Relaxed structures: Zn2InGaO5

Biaxial strain was applied to Zn2InGaO5 in the (0001) plane. Positive strain is tensile. Indices refer to the conventional cell of the ordered crystal (P63/mmc). The atoms and the rest of the lattice relaxed, so that the only stress is the imposed one.

Zn2InGaO5 (P63/mmc), relaxed in PBEsol (VASP):
{"group": "P6_3/mmc", "cell": {"a": 3.306, "c": 22.405}, "sites": [["Ga", "2b", 0, 0, 0.25], ["In", "2a", 0, 0, 0], ["O", "2d", "1/3", "2/3", 0.75], ["O", "4e", 0, 0, 0.1621], ["O", "4f", "1/3", "2/3", 0.5482], ["Zn", "4f", "1/3", "2/3", 0.6356]]}

Zn2InGaO5 (P63/mmc), -1.5% biaxial strain in the (0001) plane, relaxed in PBEsol (VASP):
{"group": "P6_3/mmc", "cell": {"a": 3.256, "c": 22.712}, "sites": [["Ga", "2b", 0, 0, 0.25], ["In", "2a", 0, 0, 0], ["O", "2d", "1/3", "2/3", 0.75], ["O", "4e", 0, 0, 0.1626], ["O", "4f", "1/3", "2/3", 0.5486], ["Zn", "4f", "1/3", "2/3", 0.6349]]}

Zn2InGaO5 (P63/mmc), +1.5% biaxial strain in the (0001) plane, relaxed in PBEsol (VASP):
{"group": "P6_3/mmc", "cell": {"a": 3.356, "c": 22.095}, "sites": [["Ga", "2b", 0, 0, 0.25], ["In", "2a", 0, 0, 0], ["O", "2d", "1/3", "2/3", 0.75], ["O", "4e", 0, 0, 0.1617], ["O", "4f", "1/3", "2/3", 0.5478], ["Zn", "4f", "1/3", "2/3", 0.6364]]}

Zn2InGaO5 (P63/mmc), +3% biaxial strain in the (0001) plane, relaxed in PBEsol (VASP):
{"group": "P6_3/mmc", "cell": {"a": 3.405, "c": 21.787}, "sites": [["Ga", "2b", 0, 0, 0.25], ["In", "2a", 0, 0, 0], ["O", "2d", "1/3", "2/3", 0.75], ["O", "4e", 0, 0, 0.1612], ["O", "4f", "1/3", "2/3", 0.5474], ["Zn", "4f", "1/3", "2/3", 0.6371]]}

Zn2InGaO5 (P63/mmc), +3% biaxial strain in the (0001) plane, other dimensions held, relaxed in PBEsol (VASP):
{"group": "P6_3/mmc", "cell": {"a": 3.405, "c": 22.405}, "sites": [["Ga", "2b", 0, 0, 0.25], ["In", "2a", 0, 0, 0], ["O", "2d", "1/3", "2/3", 0.75], ["O", "4e", 0, 0, 0.1621], ["O", "4f", "1/3", "2/3", 0.5476], ["Zn", "4f", "1/3", "2/3", 0.6365]]}
